Relaxed structures: Sc2TiZn3

Films of Sc2TiZn3 were cut with (110) or (101) faces. Each has the bulk's composition, and bare surfaces. Indices refer to the conventional cell of the ordered crystal (P4/mmm). On the cubic axes of the simpler crystal in which Sc and Ti aren't told apart, (110) is of the type {110} and (101) is of the type {310}. The in-plane lattice was held at the bulk's, and all atoms relaxed.

The (110) surface of Sc2TiZn3 (P4/mmm), 13.7 Å film, relaxed in r2SCAN:
36
Lattice="9.8181 0 0 0 4.6013 0 0 0 24.4296" pbc="T T F"
Sc 3.148 2.301 6.344
Sc 6.671 2.301 6.344
Zn 1.388 0 6.528
Zn 4.909 0 6.524
Zn 8.43 0 6.528
Ti 0 2.301 6.618
Zn 4.909 2.301 8.607
Sc 3.204 0 8.742
Sc 6.614 0 8.742
Zn 1.536 2.301 8.774
Zn 8.282 2.301 8.774
Ti 0 0 8.861
Ti 0 2.301 11.024
Sc 3.23 2.301 11.036
Sc 6.588 2.301 11.036
Zn 1.493 0 11.109
Zn 4.909 0 11.086
Zn 8.325 0 11.109
Zn 1.493 2.301 13.321
Zn 4.909 2.301 13.343
Zn 8.325 2.301 13.321
Ti 0 0 13.405
Sc 3.23 0 13.393
Sc 6.588 0 13.393
Ti 0 2.301 15.569
Zn 1.536 0 15.656
Zn 8.282 0 15.656
Sc 3.204 2.301 15.688
Sc 6.614 2.301 15.688
Zn 4.909 0 15.823
Ti 0 0 17.811
Zn 1.388 2.301 17.902
Zn 4.909 2.301 17.906
Zn 8.43 2.301 17.902
Sc 3.148 0 18.085
Sc 6.671 0 18.085

The (110) surface of Sc2TiZn3 (P4/mmm), 13.7 Å film, relaxed in PBEsol:
36
Lattice="9.7033 0 0 0 4.5718 0 0 0 24.4296" pbc="T T F"
Sc 3.108 2.286 6.402
Sc 6.595 2.286 6.402
Zn 1.377 0 6.573
Zn 4.852 0 6.566
Zn 8.326 0 6.573
Ti 0 2.286 6.638
Zn 4.852 2.286 8.644
Sc 3.169 0 8.775
Sc 6.535 0 8.775
Zn 1.52 2.286 8.792
Zn 8.183 2.286 8.792
Ti 0 0 8.887
Ti 0 2.286 11.026
Sc 3.191 2.286 11.04
Sc 6.512 2.286 11.04
Zn 1.478 0 11.125
Zn 4.852 0 11.09
Zn 8.225 0 11.125
Zn 1.478 2.286 13.305
Zn 4.852 2.286 13.34
Zn 8.225 2.286 13.305
Ti 0 0 13.403
Sc 3.191 0 13.39
Sc 6.512 0 13.39
Ti 0 2.286 15.543
Zn 1.52 0 15.637
Zn 8.183 0 15.637
Sc 3.169 2.286 15.655
Sc 6.535 2.286 15.655
Zn 4.852 0 15.785
Ti 0 0 17.791
Zn 1.377 2.286 17.857
Zn 4.852 2.286 17.864
Zn 8.326 2.286 17.857
Sc 3.108 0 18.028
Sc 6.595 0 18.028

The (101) surface of Sc2TiZn3 (P4/mmm), 12.3 Å film, relaxed in r2SCAN:
24
Lattice="10.3432 0 0 0 3.2536 0 0 0 24.353" pbc="T T F"
Zn 0.209 1.627 6.358
Sc 6.645 0 6.642
Zn 4.337 1.627 7.276
Ti 9.288 0 7.978
Sc 1.956 0 8.227
Zn 7.288 1.627 8.876
Sc 5.074 0 9.482
Zn 0.079 1.627 9.771
Zn 2.904 1.627 10.441
Ti 8.336 0 10.782
Zn 6.298 1.627 11.527
Sc 1.036 0 11.837
Sc 4.14 0 12.516
Zn 9.221 1.627 12.826
Ti 7.184 0 13.571
Zn 2.272 1.627 13.912
Zn 5.097 1.627 14.582
Sc 0.102 0 14.871
Zn 8.231 1.627 15.477
Sc 3.221 0 16.126
Ti 6.232 0 16.375
Zn 0.839 1.627 17.077
Sc 8.874 0 17.711
Zn 4.967 1.627 17.995

The (101) surface of Sc2TiZn3 (P4/mmm), 12.3 Å film, relaxed in PBEsol:
24
Lattice="10.2277 0 0 0 3.2328 0 0 0 24.353" pbc="T T F"
Zn 0.177 1.616 6.37
Sc 6.658 0 6.692
Zn 4.306 1.616 7.322
Ti 9.193 0 8.013
Sc 1.922 0 8.221
Zn 7.216 1.616 8.921
Sc 5.019 0 9.488
Zn 0.101 1.616 9.798
Zn 2.859 1.616 10.42
Ti 8.257 0 10.809
Zn 6.223 1.616 11.514
Sc 1.032 0 11.859
Sc 4.087 0 12.494
Zn 9.123 1.616 12.839
Ti 7.089 0 13.544
Zn 2.26 1.616 13.933
Zn 5.018 1.616 14.555
Sc 0.1 0 14.865
Zn 8.13 1.616 15.432
Sc 3.197 0 16.132
Ti 6.153 0 16.34
Zn 0.813 1.616 17.031
Sc 8.688 0 17.661
Zn 4.941 1.616 17.983
